Triclinic Re2Se4Cl5 from first principles

This crystal was modelled from Re2O4Cl5 (P1) by replacing O by Se.

Method
Structure relaxed by r2SCAN+rVV10 in the program VASP. Also run on that structure: the hybrid HSE06@PBE (GPAW) and TASK (GPAW). Relaxed separately: rev-vdW-DF2 (VASP).

Computing times, on virtual CPUs of a shared AMD EPYC server
Method | k-points | One run
r2SCAN+rVV10 (VASP) | 4×4×3 | not given
rev-vdW-DF2 (VASP) | 4×4×3 | not given
TASK (GPAW) | 4×4×3 | 8.4 min on 8 CPUs
HSE06@PBE (GPAW) | 2×2×2 | 3.3 min on 4 CPUs
One run is the wall time to compute the 11-atom cell from scratch, at fixed geometry with those k-points, plus any analysis of its bands, orbitals and charges, which differs between methods.

The cell's proportions changed by 26% as it relaxed. Spin-orbit coupling is left out of the properties listed below, though the crystal holds Re. The spins were started parallel, and another order may lie lower.

Structure
The crystal is triclinic (P1). Its primitive cell in POSCAR format:
Re2Se4Cl5
1.0
0.623 -6.4024 -0.3938
6.2142 -0.2269 -0.4512
2.2038 -0.9989 7.3381
Se Cl Re
4 5 2
Direct
0.4005 0.2151 0.8183
0.7233 0.8477 0.131
0.0699 0.5237 0.4836
0.5187 0.7611 0.5798
0.968 0.9827 0.7077
0.1485 0.0919 0.2277
0.2566 0.7041 0.0156
0.8675 0.3696 0.9209
0.6046 0.3075 0.3445
0.4012 0.4506 0.5523
0.9992 0.0025 0.9976

Properties
Property | Method and value
Band gap (eV) | r2SCAN+rVV10 gives 0.78, HSE06@PBE gives 1.50, rev-vdW-DF2 gives 0.43, TASK gives 0.90
Formation energy (eV/atom) | r2SCAN+rVV10 gives −0.451, rev-vdW-DF2 gives −0.370
Spin moment per atom (μB) | r2SCAN+rVV10 gives 0.09, HSE06@PBE gives 0.09, rev-vdW-DF2 gives 0.09, TASK gives 0.09
Volume per atom (Å³) | r2SCAN+rVV10 gives 27.20, rev-vdW-DF2 gives 26.91
Harmonic-mean electron mass (m_e) | rev-vdW-DF2 gives 2.559

In r2SCAN+rVV10 the valence edge is mainly Re d, Cl p and Se p; the conduction edge is mainly Re d and Se p.